Relaxed structures: MoS2

In MoS2, a fraction x of the S atoms was replaced by Se. Every composition used one cell of 12 atoms with 8 of these sites, and the atoms and the lattice relaxed.

Mo2SeS3 (Cm), relaxed in LDA (SIESTA):
{"group": "Cm", "cell": {"a": 10.962, "b": 6.329, "c": 7.059, "beta": 120.48}, "sites": [["Mo", "2a", 0.4974, 0.5, 0.9967], ["Mo", "2a", 0.498, 0, 0.9981], ["Mo", "4b", 0.251, 0.2497, 0.9987], ["S", "2a", 0.0842, 0, 0.747], ["S", "2a", 0.2481, 0.5, 0.2491], ["S", "4b", 0.3322, 0.2498, 0.7425], ["S", "4b", 0.4998, 0.2509, 0.2531], ["Se", "2a", 0.0738, 0.5, 0.7138], ["Se", "2a", 0.2578, 0, 0.2824]]}

MoSeS (Pm), relaxed in PBE+D3(BJ) (VASP):
{"group": "Pm", "cell": {"a": 5.56, "b": 3.216, "c": 6.468, "beta": 105.54}, "sites": [["Mo", "1a", 0.5007, 0, 0.0015], ["Mo", "1b", 0.0005, 0.5, 0.0024], ["S", "1a", 0.9102, 0, 0.2466], ["S", "1b", 0.2568, 0.5, 0.7577], ["Se", "1a", 0.7496, 0, 0.7268], ["Se", "1b", 0.4195, 0.5, 0.2772]]}

MoSeS (Pm), relaxed in LDA (SIESTA):
{"group": "Pm", "cell": {"a": 5.531, "b": 3.203, "c": 6.453, "beta": 105.23}, "sites": [["Mo", "1a", 0.0004, 0, 0.0023], ["Mo", "1b", 0.5008, 0.5, 0.0016], ["S", "1a", 0.2587, 0, 0.759], ["S", "1b", 0.9088, 0.5, 0.2454], ["Se", "1a", 0.4185, 0, 0.2792], ["Se", "1b", 0.7503, 0.5, 0.7247]]}

Mo4Se7S (R3m), relaxed in PBE+D3(BJ) (VASP):
{"group": "R3m", "cell": {"a": 6.532, "c": 18.903}, "sites": [["Mo", "3a", 0, 0, 0.5003], ["Mo", "9b", 0.1683, 0.3365, 0.8335], ["S", "3a", 0, 0, 0.2468], ["Se", "3a", 0, 0, 0.0767], ["Se", "9b", 0.0002, 0.5001, 0.0781], ["Se", "9b", 0.1668, 0.3336, 0.5888]]}

Mo4Se7S (R3m), relaxed in LDA (SIESTA):
{"group": "R3m", "cell": {"a": 6.512, "c": 18.882}, "sites": [["Mo", "3a", 0, 0, 0.4997], ["Mo", "9b", 0.0037, 0.5018, 0.4998], ["S", "3a", 0, 0, 0.7535], ["Se", "3a", 0, 0, 0.9239], ["Se", "9b", 0.0002, 0.5001, 0.744], ["Se", "9b", 0.1669, 0.3337, 0.2555]]}
